TiTaWMo (Pm)

The starting structure is that of WMo (Cmmm), with half of the Mo replaced by Ta and half of the W replaced by Ti in one ordered arrangement.

How was it computed?
Structure relaxed by r2SCAN in our DFT code. Relaxed separately: PBEsol (our DFT code).

Computing times, on virtual CPUs of a shared AMD EPYC server
Method | k-points | One run
r2SCAN (our DFT code) | 13×8×7 | 98 s on 1 CPU
PBEsol (our DFT code) | 13×8×7 | 63 s on 1 CPU
r2SCAN+rVV10 (VASP) | 13×8×7 | not given
TM (VASP) | 13×8×7 | not given
HSE06 (our DFT code) | 11×7×6 | 2 min on 2 CPUs
HSE12s (our DFT code) | 11×7×6 | 2 min on 2 CPUs
PBEsol+DMFT (w2dynamics) | 12×8×8 | not given
One run is the wall time to compute the 4-atom cell from scratch, at fixed geometry with those k-points, plus any analysis of its bands, orbitals and charges, which differs between methods. DMFT's k-points and times are for primitive cells, which can have fewer atoms, and one run covers its bands and all the iterations of its loop.

The plasma energy is the unscreened one, from the bands' slopes on the Fermi surface, which was sampled on a fine grid of its own, and not on the k-mesh. It is not the plasmon's energy, which is shifted by transitions between bands. Among metals that have been measured, Drude fits to optical data mostly come within 10% of such values for simple and noble metals. They are up to about 40% lower for transition metals and their compounds, and lower still for strongly correlated ones. The mean over directions is a root mean square. Spin-orbit coupling can matter with Ta and W: in tests on metals with 5d elements, it lowered the plasma energy by 5% typically and 17% at most. The resistivity is only the part that phonons cause in a perfect, ordered crystal, by the Boltzmann equation with harmonic phonons and no thermal expansion. In tests, half of 74 compounds measured 1.1 to 2 times r2SCAN's value, or 1.2 to 2.1 times PBEsol's, in part from their defects. A quarter measured more, carbides often several times as much, and a few about a third less than was computed. Spin-orbit coupling is left out, and can matter with Ta or W: in tests with Ta, W, Re, Ir and Pt, leaving it out put the resistivity 4 to 36% low. The mean over directions is the inverse of the mean conductivity, and is near a polycrystal's value.

What does the calculation predict?
Property | Method and value
Formation energy (eV/atom) | r2SCAN gives −0.060, PBEsol gives −0.070
Volume per atom (Å³) | r2SCAN gives 16.38, PBEsol gives 16.02
Resistivity from phonons at 300 K (mean over directions), in μΩ cm | r2SCAN gives 17.9, PBEsol gives 16.4
Drude plasma energy (mean over directions), in eV | r2SCAN gives 6.01, PBEsol gives 6.25

It has no band gap in r2SCAN. It has none in HSE06 or HSE12s either. Dynamical mean-field theory (PBEsol+DMFT in w2dynamics; U = 3.2 eV and J = 0.53 eV on Mo d; U = 3.7 eV and J = 0.57 eV on Ti d) describes the paramagnet at 600 K. Such results depend on U and J. The paramagnet is a Fermi liquid. It has a mass enhancement of 1.1 and no large unscreened d moment.

What is known of its stability?
At 0 K, r2SCAN finds no imaginary vibration in a supercell of 120 atoms.

Where are the atoms?
The crystal is monoclinic (Pm). Its primitive cell in POSCAR format:
TiTaWMo
1.0
2.8061 0 -0.0225
0 4.5296 0
-0.9761 0 5.1634
Ti Mo Ta W
1 1 1 1
Direct
0.7705 0.5 0.2474
0.0103 0 0.9983
0.4856 0 0.4991
0.2336 0.5 0.7552